Computed properties of Hf2Ge2TiO10 (R3m)

This crystal was modelled from Hf2Zr2TiO10 (R3m; itself made from HfO2 by substitution) by replacing Zr by Ge.

Method
Structure relaxed by r2SCAN in the program VASP. Relaxed separately: PBEsol (VASP) and the machine-learned potential CHGNet 0.3.0.

Computing times, on virtual CPUs of a shared Intel Xeon server
Method | k-points | One run
r2SCAN (VASP) | 8×8×8 | 2.4 min on 8 CPUs
PBEsol (VASP) | 8×8×8 | 2.2 min on 6 CPUs
MS1 (VASP) | 8×8×8 | 6.2 min on 4 CPUs
CHGNet 0.3.0 | n/a | under 1 s on 1 CPU
One run is the wall time to compute the 15-atom cell from scratch, at fixed geometry with those k-points, plus any analysis of its bands, orbitals and charges, which differs between methods.

A machine-learned potential finds that this structure, once disturbed, distorts and gains at least 298 meV per atom.

Properties
Method | Band gap (eV) | Formation energy (eV/atom) | Volume per atom (Å³) | Harmonic-mean hole mass (m_e)
r2SCAN | 1.97 | −2.569 | 9.73 | 0.91
PBEsol | 1.56 | −2.459 | 9.72 | 0.93
CHGNet 0.3.0 | n/a | n/a | 10.07 | n/a

In r2SCAN the valence edge is mainly O p; the conduction edge is mainly Ti d.

Stability
At 0 K, CHGNet 0.3.0 finds it unstable, with imaginary vibration at the zone centre (down to 114i cm⁻¹).

Structure
The crystal is trigonal (R3m). Its primitive cell in POSCAR format:
Hf2Ge2TiO10
1.0
-3.4567 0 0
1.7283 -2.9936 0
1.7283 0.9979 14.1013
O Ti Ge Hf
10 1 2 2
Direct
0.8967 0.9483 0.845
0.2963 0.6482 0.9445
0.1011 0.5505 0.6516
0.5022 0.2511 0.7533
0.2927 0.1464 0.4391
0.6929 0.8465 0.5394
0.5048 0.7524 0.2572
0.8997 0.4499 0.3496
0.7035 0.3517 0.0552
0.1063 0.0532 0.1595
0.806 0.403 0.2091
0.2009 0.6005 0.8014
0.5968 0.7984 0.3952
0.0017 0.0008 0.0025
0.3984 0.1992 0.5975